Relaxed structures: TaPd2

Biaxial strain was applied to TaPd2 in the (100) plane. Positive strain is tensile. The atoms and the rest of the lattice relaxed, so that the only stress is the imposed one.

TaPd2 (Immm), relaxed in vdW-DF-cx (VASP):
{"group": "Immm", "cell": {"a": 2.852, "b": 3.849, "c": 8.389}, "sites": [["Pd", "4i", 0, 0, 0.3345], ["Ta", "2a", 0, 0, 0]]}

TaPd2 (Immm), relaxed in SCAN+rVV10 (VASP):
{"group": "Immm", "cell": {"a": 2.842, "b": 3.829, "c": 8.394}, "sites": [["Pd", "4i", 0, 0, 0.335], ["Ta", "2a", 0, 0, 0]]}

TaPd2 (Immm), -0.75% biaxial strain in the (100) plane, relaxed in r2SCAN (our DFT code):
{"group": "Immm", "cell": {"a": 2.902, "b": 3.812, "c": 8.381}, "sites": [["Pd", "4i", 0, 0, 0.3348], ["Ta", "2a", 0, 0, 0]]}

TaPd2 (Immm), -0.75% biaxial strain in the (100) plane, relaxed in PBEsol (our DFT code):
{"group": "Immm", "cell": {"a": 2.871, "b": 3.813, "c": 8.314}, "sites": [["Pd", "4i", 0, 0, 0.3345], ["Ta", "2a", 0, 0, 0]]}

TaPd2 (Immm), -0.75% biaxial strain in the (100) plane, relaxed in vdW-DF-cx (VASP):
{"group": "Immm", "cell": {"a": 2.877, "b": 3.819, "c": 8.326}, "sites": [["Pd", "4i", 0, 0, 0.3344], ["Ta", "2a", 0, 0, 0]]}

TaPd2 (Immm), -0.75% biaxial strain in the (100) plane, relaxed in r2SCAN+rVV10 (our DFT code):
{"group": "Immm", "cell": {"a": 2.89, "b": 3.801, "c": 8.347}, "sites": [["Pd", "4i", 0, 0, 0.3346], ["Ta", "2a", 0, 0, 0]]}

TaPd2 (Immm), -0.75% biaxial strain in the (100) plane, relaxed in SCAN+rVV10 (VASP):
{"group": "Immm", "cell": {"a": 2.87, "b": 3.8, "c": 8.332}, "sites": [["Pd", "4i", 0, 0, 0.3349], ["Ta", "2a", 0, 0, 0]]}

TaPd2 (Immm), -0.75% biaxial strain in the (100) plane, relaxed in HSE06 (our DFT code):
{"group": "Immm", "cell": {"a": 2.968, "b": 3.73, "c": 8.386}, "sites": [["Pd", "4i", 0, 0, 0.3356], ["Ta", "2a", 0, 0, 0]]}

TaPd2 (Immm), -1.5% biaxial strain in the (100) plane, relaxed in r2SCAN (our DFT code):
{"group": "Immm", "cell": {"a": 2.935, "b": 3.783, "c": 8.317}, "sites": [["Pd", "4i", 0, 0, 0.3347], ["Ta", "2a", 0, 0, 0]]}

TaPd2 (Immm), -1.5% biaxial strain in the (100) plane, relaxed in PBEsol (our DFT code):
{"group": "Immm", "cell": {"a": 2.901, "b": 3.784, "c": 8.252}, "sites": [["Pd", "4i", 0, 0, 0.3344], ["Ta", "2a", 0, 0, 0]]}

TaPd2 (Immm), -1.5% biaxial strain in the (100) plane, relaxed in vdW-DF-cx (VASP):
{"group": "Immm", "cell": {"a": 2.906, "b": 3.79, "c": 8.263}, "sites": [["Pd", "4i", 0, 0, 0.3343], ["Ta", "2a", 0, 0, 0]]}

TaPd2 (Immm), -1.5% biaxial strain in the (100) plane, relaxed in r2SCAN+rVV10 (our DFT code):
{"group": "Immm", "cell": {"a": 2.923, "b": 3.772, "c": 8.284}, "sites": [["Pd", "4i", 0, 0, 0.3345], ["Ta", "2a", 0, 0, 0]]}

TaPd2 (Immm), -1.5% biaxial strain in the (100) plane, relaxed in SCAN+rVV10 (VASP):
{"group": "Immm", "cell": {"a": 2.904, "b": 3.771, "c": 8.269}, "sites": [["Pd", "4i", 0, 0, 0.3349], ["Ta", "2a", 0, 0, 0]]}

TaPd2 (Immm), -1.5% biaxial strain in the (100) plane, relaxed in HSE06 (our DFT code):
{"group": "Immm", "cell": {"a": 3.007, "b": 3.702, "c": 8.322}, "sites": [["Pd", "4i", 0, 0, 0.3355], ["Ta", "2a", 0, 0, 0]]}

TaPd2 (Immm), -2.25% biaxial strain in the (100) plane, relaxed in r2SCAN (our DFT code):
{"group": "Immm", "cell": {"a": 2.976, "b": 3.754, "c": 8.254}, "sites": [["Pd", "4i", 0, 0, 0.3346], ["Ta", "2a", 0, 0, 0]]}

TaPd2 (Immm), -2.25% biaxial strain in the (100) plane, relaxed in PBEsol (our DFT code):
{"group": "Immm", "cell": {"a": 2.936, "b": 3.755, "c": 8.189}, "sites": [["Pd", "4i", 0, 0, 0.3344], ["Ta", "2a", 0, 0, 0]]}

TaPd2 (Immm), -2.25% biaxial strain in the (100) plane, relaxed in vdW-DF-cx (VASP):
{"group": "Immm", "cell": {"a": 2.941, "b": 3.761, "c": 8.2}, "sites": [["Pd", "4i", 0, 0, 0.3343], ["Ta", "2a", 0, 0, 0]]}

TaPd2 (Immm), -2.25% biaxial strain in the (100) plane, relaxed in r2SCAN+rVV10 (our DFT code):
{"group": "Immm", "cell": {"a": 2.961, "b": 3.743, "c": 8.221}, "sites": [["Pd", "4i", 0, 0, 0.3344], ["Ta", "2a", 0, 0, 0]]}

TaPd2 (Immm), -2.25% biaxial strain in the (100) plane, relaxed in SCAN+rVV10 (VASP):
{"group": "Immm", "cell": {"a": 2.947, "b": 3.742, "c": 8.206}, "sites": [["Pd", "4i", 0, 0, 0.3349], ["Ta", "2a", 0, 0, 0]]}

TaPd2 (Immm), -2.25% biaxial strain in the (100) plane, relaxed in HSE06 (our DFT code):
{"group": "Immm", "cell": {"a": 3.064, "b": 3.674, "c": 8.259}, "sites": [["Pd", "4i", 0, 0, 0.3355], ["Ta", "2a", 0, 0, 0]]}

TaPd2 (Immm), -2.25% biaxial strain in the (100) plane, relaxed in LDA (SIESTA):
{"group": "Immm", "cell": {"a": 2.897, "b": 3.738, "c": 8.11}, "sites": [["Pd", "4i", 0, 0, 0.3341], ["Ta", "2a", 0, 0, 0]]}

TaPd2 (Immm), -2.25% biaxial strain in the (100) plane, other dimensions held, relaxed in r2SCAN (our DFT code):
{"group": "Immm", "cell": {"a": 2.874, "b": 3.754, "c": 8.254}, "sites": [["Pd", "4i", 0, 0, 0.3343], ["Ta", "2a", 0, 0, 0]]}

TaPd2 (Immm), -2.25% biaxial strain in the (100) plane, other dimensions held, relaxed in PBEsol (our DFT code):
{"group": "Immm", "cell": {"a": 2.846, "b": 3.755, "c": 8.189}, "sites": [["Pd", "4i", 0, 0, 0.3341], ["Ta", "2a", 0, 0, 0]]}

TaPd2 (Immm), -2.25% biaxial strain in the (100) plane, other dimensions held, relaxed in vdW-DF-cx (VASP):
{"group": "Immm", "cell": {"a": 2.852, "b": 3.761, "c": 8.2}, "sites": [["Pd", "4i", 0, 0, 0.334], ["Ta", "2a", 0, 0, 0]]}

TaPd2 (Immm), -2.25% biaxial strain in the (100) plane, other dimensions held, relaxed in r2SCAN+rVV10 (our DFT code):
{"group": "Immm", "cell": {"a": 2.863, "b": 3.743, "c": 8.221}, "sites": [["Pd", "4i", 0, 0, 0.3342], ["Ta", "2a", 0, 0, 0]]}

TaPd2 (Immm), -2.25% biaxial strain in the (100) plane, other dimensions held, relaxed in SCAN+rVV10 (VASP):
{"group": "Immm", "cell": {"a": 2.842, "b": 3.742, "c": 8.206}, "sites": [["Pd", "4i", 0, 0, 0.3345], ["Ta", "2a", 0, 0, 0]]}

TaPd2 (Immm), -2.25% biaxial strain in the (100) plane, other dimensions held, relaxed in HSE06 (our DFT code):
{"group": "Immm", "cell": {"a": 2.932, "b": 3.674, "c": 8.259}, "sites": [["Pd", "4i", 0, 0, 0.3349], ["Ta", "2a", 0, 0, 0]]}
